Relaxed structures: CoPt2NiAl4

Biaxial strain was applied to CoPt2NiAl4 in the (001) plane. Positive strain is tensile. Indices refer to the conventional cell of the ordered crystal (Amm2). The atoms and the rest of the lattice relaxed, so that the only stress is the imposed one.

CoPt2NiAl4 (Amm2), +1.5% biaxial strain in the (001) plane, relaxed in PBEsol:
{"group": "Amm2", "cell": {"a": 4.331, "b": 5.698, "c": 8.553}, "sites": [["Al", "4d", 0, 0.2413, 0.7434], ["Al", "4e", 0.5, 0.2414, 0.5073], ["Co", "2a", 0, 0, 0.4961], ["Ni", "2b", 0.5, 0, 0.7492], ["Pt", "2a", 0, 0, 0.9925], ["Pt", "2b", 0.5, 0, 0.2608]]}

CoPt2NiAl4 (Amm2), +3% biaxial strain in the (001) plane, relaxed in PBEsol:
{"group": "Amm2", "cell": {"a": 4.395, "b": 5.782, "c": 8.44}, "sites": [["Al", "4d", 0, 0.2402, 0.7453], ["Al", "4e", 0.5, 0.2413, 0.5054], ["Co", "2a", 0, 0, 0.4965], ["Ni", "2b", 0.5, 0, 0.7479], ["Pt", "2a", 0, 0, 0.9961], ["Pt", "2b", 0.5, 0, 0.258]]}

CoPt2NiAl4 (Amm2), +4.5% biaxial strain in the (001) plane, relaxed in PBEsol (doubtful):
{"group": "Amm2", "cell": {"a": 4.459, "b": 5.867, "c": 8.339}, "sites": [["Al", "4d", 0, 0.2398, 0.7458], ["Al", "4e", 0.5, 0.2413, 0.5049], ["Co", "2a", 0, 0, 0.4963], ["Ni", "2b", 0.5, 0, 0.7482], ["Pt", "2a", 0, 0, 0.9974], ["Pt", "2b", 0.5, 0, 0.2568]]}

CoPt2NiAl4 (Amm2), +4.5% biaxial strain in the (001) plane, other dimensions held, relaxed in PBEsol:
{"group": "Amm2", "cell": {"a": 4.459, "b": 5.867, "c": 8.697}, "sites": [["Al", "4d", 0, 0.2443, 0.7436], ["Al", "4e", 0.5, 0.2445, 0.5073], ["Co", "2a", 0, 0, 0.5004], ["Ni", "2b", 0.5, 0, 0.744], ["Pt", "2a", 0, 0, 0.9892], ["Pt", "2b", 0.5, 0, 0.2648]]}
